Relaxed structures: In2PAs

One point defect at a time was put into In2PAs: P-on-In antisite (next to 1 As and 3 P); P vacancy; In-on-P antisite. The perfect cell has 36 atoms. Its lattice was held, and the atoms relaxed.

A neutral P-on-In antisite (next to 1 As and 3 P) in In2PAs (P3m1), 36-atom cell, spin-polarized, relaxed in PBEsol (Quantum ESPRESSO):
{"group": "R3m", "cell": {"a": 12.656, "c": 20.797}, "sites": [["As", "3a", 0, 0, 0.3185], ["As", "3a", 0, 0, 0.6537], ["As", "3a", 0, 0, 0.9971], ["As", "18c", 0.0023, 0.3338, 0.3192], ["In", "3a", 0, 0, 0.4455], ["In", "3a", 0, 0, 0.7804], ["In", "9b", 0.1102, 0.2203, 0.2716], ["In", "9b", 0.1107, 0.2214, 0.6077], ["In", "9b", 0.1108, 0.2216, 0.9456], ["In", "18c", 0.0005, 0.3322, 0.7797], ["P", "3a", 0, 0, 0.1165], ["P", "9b", 0.107, 0.2141, 0.1477], ["P", "9b", 0.1104, 0.2208, 0.8217], ["P", "9b", 0.1109, 0.2217, 0.4852]]}

A neutral P vacancy in In2PAs (P3m1), 36-atom cell, spin-polarized, relaxed in PBEsol (Quantum ESPRESSO):
{"group": "R3m", "cell": {"a": 12.656, "c": 20.797}, "sites": [["As", "9b", 0.2075, 0.1038, 0.7574], ["As", "9b", 0.2203, 0.1102, 0.4366], ["As", "9b", 0.2219, 0.111, 0.0984], ["In", "3a", 0, 0, 0.0533], ["In", "3a", 0, 0, 0.3885], ["In", "3a", 0, 0, 0.6833], ["In", "9b", 0.2182, 0.1091, 0.8869], ["In", "9b", 0.2187, 0.1093, 0.5653], ["In", "9b", 0.2208, 0.1104, 0.2248], ["In", "18c", 0.0007, 0.3351, 0.0549], ["P", "3a", 0, 0, 0.2659], ["P", "3a", 0, 0, 0.9303], ["P", "18c", 0.0034, 0.3364, 0.5979]]}

A neutral In-on-P antisite in In2PAs (P3m1), 36-atom cell, relaxed in PBEsol (Quantum ESPRESSO):
{"group": "R3m", "cell": {"a": 12.656, "c": 20.797}, "sites": [["As", "9b", 0.2204, 0.4407, 0.0934], ["As", "9b", 0.2212, 0.4424, 0.435], ["As", "9b", 0.2222, 0.4444, 0.7644], ["In", "3a", 0, 0, 0.0527], ["In", "3a", 0, 0, 0.3863], ["In", "3a", 0, 0, 0.5984], ["In", "3a", 0, 0, 0.7271], ["In", "9b", 0.2162, 0.4323, 0.2185], ["In", "9b", 0.2211, 0.4422, 0.5605], ["In", "9b", 0.2222, 0.4443, 0.8914], ["In", "18c", 0.0034, 0.3367, 0.3857], ["P", "3a", 0, 0, 0.2633], ["P", "3a", 0, 0, 0.9303], ["P", "18c", 0.0002, 0.3321, 0.2637]]}
